Computed properties of CdSn5S6 (Cmm2)

CdSn5S6 was derived from CdSn5O6 (Cmm2; itself made from SnO by substitution) by replacing O by S.

How was it computed?
The geometry is from rVV10 (our DFT code, 420 eV cutoff) under symmetry constraints. Single-point runs followed with the hybrid HSE06 (our DFT code) and r2SCAN (our DFT code).

Computing times, on virtual CPUs of a shared Intel Xeon (Granite Rapids) server
Method | k-points | One run
rVV10 (our DFT code) | 5×5×6 | 2.8 min on 2 CPUs
r2SCAN (our DFT code) | 5×5×6 | 3.1 min on 1 CPU
HSE06 (our DFT code) | 3×3×3 | 7.3 min on 2 CPUs
One run is the wall time to compute the 12-atom cell from scratch, at fixed geometry with those k-points, plus any analysis of its bands, orbitals and charges, which differs between methods.

The cell's proportions changed by 54% as it relaxed. A machine-learned potential finds that this structure, once disturbed, distorts and gains at least 126 meV per atom. The formation energy's elemental references include the S8 molecule. The geometry comes from the rVV10 functional, which tends to make lattice constants too large, by up to about 3%.

What does the calculation predict?
Property | Method and value
Band gap (eV) | rVV10 gives 0.17, HSE06 gives 0.57, r2SCAN gives 0.36
Formation energy (eV/atom) | rVV10 gives −0.462
Volume per atom (Å³) | rVV10 gives 26.23
Harmonic-mean electron mass (m_e) | r2SCAN gives 0.236

Local-orbital LDA in the program CP2K disagrees on the volume per atom, giving 23.15 Å³.

Where are the atoms?
data_CdSn5S6
_symmetry_space_group_name_H-M 'Cmm2'
_symmetry_Int_Tables_number 35
_cell_length_a 7.193
_cell_length_b 21.539
_cell_length_c 4.063
_cell_angle_alpha 90
_cell_angle_beta 90
_cell_angle_gamma 90
loop_
_atom_site_label
_atom_site_fract_x
_atom_site_fract_y
_atom_site_fract_z
S1 0.25 0.25 0.1327
S2 0.2457 0.0846 0.9036
Cd1 0 0.5 0.8308
Sn1 0 0.3533 0.2933
Sn2 0 0.1885 0.7421
Sn3 0 0 0.2185

Cd has 4 S at 2.60 Å.